Crystal record: Mg2Lu3In (Cmmm)

Mg2Lu3In was built from Mg2La3In (Cmmm) by replacing La by Lu.

The geometry is from PBEsol (VASP, 500 eV cutoff) under symmetry constraints. Single-point runs followed with MS0 (VASP). Values from the machine-learned potential MACE-MPA-0 and r2SCAN (VASP) follow a separate relaxation.

Computing times, on virtual CPUs of a shared Intel Xeon server
Method | k-points | One run
PBEsol (VASP) | 7×7×9 | 52 s on 16 CPUs
r2SCAN (VASP) | 7×7×9 | 2.6 min on 16 CPUs
MS0 (VASP) | 7×7×9 | 5.8 min on 4 CPUs
MACE-MPA-0 | n/a | under 1 s on 1 CPU
One run is the wall time to compute the 6-atom cell from scratch, at fixed geometry with those k-points, plus any analysis of its bands, orbitals and charges, which differs between methods.

MS0 is the first meta-GGA “made simple”. The density of states is a broadened average over interpolated bands, and can be 20% or more from the value at the Fermi level itself.

The crystal is orthorhombic (Cmmm). Its primitive cell in POSCAR format:
Mg2Lu3In
1.0
2.5651 -7.7444 0
2.5651 7.7444 0
0 0 3.6868
Mg In Lu
2 1 3
Direct
0.8299 0.1701 0.5
0.1701 0.8299 0.5
0.5 0.5 0.5
0 0 0
0.6661 0.3339 0
0.3339 0.6661 0

Property | Method and value
Formation energy (eV/atom) | PBEsol gives −0.195, MACE-MPA-0 gives −0.200, r2SCAN gives −0.251
Volume per atom (Å³) | PBEsol gives 24.41, MACE-MPA-0 gives 25.61, r2SCAN gives 25.14
Bulk modulus (GPa) | MACE-MPA-0 gives 51
Density of states at E_F (states/eV per atom) | PBEsol gives 0.81, r2SCAN gives 0.70, MS0 gives 0.68

It has no band gap in PBEsol, and the states at the Fermi level are mainly Lu d.

At 0 K, MACE-MPA-0 finds no imaginary vibration in a supercell of 12 atoms.